Relaxed structures: Sn2GeSi

The amount of In in Sn2GeSi was varied, by putting it in place of one Sn atom (next to 1 Si and 3 Sn) in cells of 32 and 8 atoms. In each cell the atoms and the lattice relaxed.

Sn2GeSi (P3m1), relaxed in r2SCAN (VASP):
{"group": "P3m1", "cell": {"a": 4.268, "c": 14.174}, "sites": [["Ge", "1b", "1/3", "2/3", 0.0931], ["Ge", "1c", "2/3", "1/3", 0.673], ["Si", "1a", 0, 0, 0.1419], ["Si", "1c", "2/3", "1/3", 0.844], ["Sn", "1a", 0, 0, 0.3258], ["Sn", "1b", "1/3", "2/3", 0.4094], ["Sn", "1b", "1/3", "2/3", 0.6074], ["Sn", "1b", "1/3", "2/3", 0.9054]]}

Sn2GeSi (P3m1), relaxed in r2SCAN+D3(BJ) (GPAW):
{"group": "P3m1", "cell": {"a": 4.251, "c": 14.104}, "sites": [["Ge", "1b", "1/3", "2/3", 0.0929], ["Ge", "1c", "2/3", "1/3", 0.6725], ["Si", "1a", 0, 0, 0.1421], ["Si", "1c", "2/3", "1/3", 0.8441], ["Sn", "1a", 0, 0, 0.3262], ["Sn", "1b", "1/3", "2/3", 0.4095], ["Sn", "1b", "1/3", "2/3", 0.6073], ["Sn", "1b", "1/3", "2/3", 0.9054]]}

Sn2GeSi (P3m1), relaxed in PBE (CP2K):
{"group": "P3m1", "cell": {"a": 4.336, "c": 14.369}, "sites": [["Ge", "1b", "1/3", "2/3", 0.0931], ["Ge", "1c", "2/3", "1/3", 0.6729], ["Si", "1a", 0, 0, 0.1421], ["Si", "1c", "2/3", "1/3", 0.8441], ["Sn", "1a", 0, 0, 0.3262], ["Sn", "1b", "1/3", "2/3", 0.4091], ["Sn", "1b", "1/3", "2/3", 0.6076], ["Sn", "1b", "1/3", "2/3", 0.9048]]}

In substituting for Sn (next to 1 Si and 3 Sn) in Sn2GeSi (P3m1), 6.25% In, relaxed in r2SCAN (VASP):
{"group": "P3m1", "cell": {"a": 8.502, "c": 14.233}, "sites": [["Ge", "1b", "1/3", "2/3", 0.674], ["Ge", "1c", "2/3", "1/3", 0.0943], ["Ge", "3d", 0.1667, 0.3333, 0.0918], ["Ge", "3d", 0.3342, 0.1671, 0.6742], ["In", "1a", 0, 0, 0.3162], ["Si", "1a", 0, 0, 0.1373], ["Si", "1b", "1/3", "2/3", 0.843], ["Si", "3d", 0.0006, 0.5003, 0.142], ["Si", "3d", 0.3337, 0.1668, 0.8444], ["Sn", "1c", "2/3", "1/3", 0.408], ["Sn", "1c", "2/3", "1/3", 0.6063], ["Sn", "1c", "2/3", "1/3", 0.9069], ["Sn", "3d", 0.0054, 0.5027, 0.3263], ["Sn", "3d", 0.1618, 0.3236, 0.4122], ["Sn", "3d", 0.1669, 0.3338, 0.6085], ["Sn", "3d", 0.1673, 0.3346, 0.9053]]}

In substituting for Sn (next to 1 Si and 3 Sn) in Sn2GeSi (P3m1), 6.25% In, relaxed in LDA (VASP):
{"group": "P3m1", "cell": {"a": 8.388, "c": 14.118}, "sites": [["Ge", "1b", "1/3", "2/3", 0.6737], ["Ge", "1c", "2/3", "1/3", 0.0949], ["Ge", "3d", 0.167, 0.334, 0.0921], ["Ge", "3d", 0.3348, 0.1674, 0.6747], ["In", "1a", 0, 0, 0.3134], ["Si", "1a", 0, 0, 0.135], ["Si", "1b", "1/3", "2/3", 0.8429], ["Si", "3d", 0.0008, 0.5004, 0.1412], ["Si", "3d", 0.3338, 0.1669, 0.8449], ["Sn", "1c", "2/3", "1/3", 0.4086], ["Sn", "1c", "2/3", "1/3", 0.6057], ["Sn", "1c", "2/3", "1/3", 0.9078], ["Sn", "3d", 0.0063, 0.5031, 0.325], ["Sn", "3d", 0.161, 0.3219, 0.4135], ["Sn", "3d", 0.1666, 0.3332, 0.6088], ["Sn", "3d", 0.1673, 0.3347, 0.9059]]}

In substituting for Sn (next to 1 Si and 3 Sn) in Sn2GeSi (P3m1), 6.25% In, relaxed in PBE (CP2K):
{"group": "P3m1", "cell": {"a": 8.618, "c": 14.489}, "sites": [["Ge", "1b", "1/3", "2/3", 0.674], ["Ge", "1c", "2/3", "1/3", 0.0945], ["Ge", "3d", 0.1671, 0.3342, 0.0917], ["Ge", "3d", 0.3349, 0.1674, 0.675], ["In", "1a", 0, 0, 0.3128], ["Si", "1a", 0, 0, 0.1349], ["Si", "1b", "1/3", "2/3", 0.8427], ["Si", "3d", 0.0008, 0.5004, 0.1421], ["Si", "3d", 0.3338, 0.1669, 0.8448], ["Sn", "1c", "2/3", "1/3", 0.4079], ["Sn", "1c", "2/3", "1/3", 0.6059], ["Sn", "1c", "2/3", "1/3", 0.9069], ["Sn", "3d", 0.0057, 0.5029, 0.3257], ["Sn", "3d", 0.1614, 0.3228, 0.4133], ["Sn", "3d", 0.1666, 0.3332, 0.6092], ["Sn", "3d", 0.1674, 0.3348, 0.905]]}

In substituting for Sn (next to 1 Si and 3 Sn) in Sn2GeSi (P3m1), 25% In, relaxed in r2SCAN (VASP):
8
Lattice="2.0921 -3.6237 0 -4.1843 0 0 0 0 -14.5462" pbc="T T T"
Sn 0 0 -13.181
Si -2.092 -1.208 -12.272
Ge -2.092 -1.208 -9.86
Sn 0 0 -8.878
Sn 0 0 -6.079
In 0 -2.416 -4.609
Si 0 -2.416 -2.014
Ge 0 0 -1.292

In substituting for Sn (next to 1 Si and 3 Sn) in Sn2GeSi (P3m1), 25% In, relaxed in LDA (VASP):
8
Lattice="2.0669 -3.58 0 -4.1338 0 0 0 0 -14.3896" pbc="T T T"
Sn 0 0 -13.053
Si -2.067 -1.193 -12.141
Ge -2.067 -1.193 -9.75
Sn 0 0 -8.764
Sn 0 0 -6.001
In 0 -2.387 -4.562
Si 0 -2.387 -1.998
Ge 0 0 -1.289

In substituting for Sn (next to 1 Si and 3 Sn) in Sn2GeSi (P3m1), 25% In, relaxed in r2SCAN+D3(BJ) (GPAW):
8
Lattice="2.0811 -3.6045 0 -4.1621 0 0 0 0 -14.4819" pbc="T T T"
Sn 0 0 -13.124
Si -2.081 -1.201 -12.219
Ge -2.081 -1.201 -9.811
Sn 0 0 -8.835
Sn 0 0 -6.052
In 0 -2.403 -4.593
Si 0 -2.403 -2.012
Ge 0 0 -1.282

In substituting for Sn (next to 1 Si and 3 Sn) in Sn2GeSi (P3m1), 25% In, relaxed in PBE (CP2K):
8
Lattice="2.1249 -3.6804 0 -4.2498 0 0 0 0 -14.798" pbc="T T T"
Sn 0 0 -13.404
Si -2.125 -1.227 -12.489
Ge -2.125 -1.227 -10.04
Sn 0 0 -9.035
Sn 0 0 -6.188
In 0 -2.454 -4.676
Si 0 -2.454 -2.047
Ge 0 0 -1.313
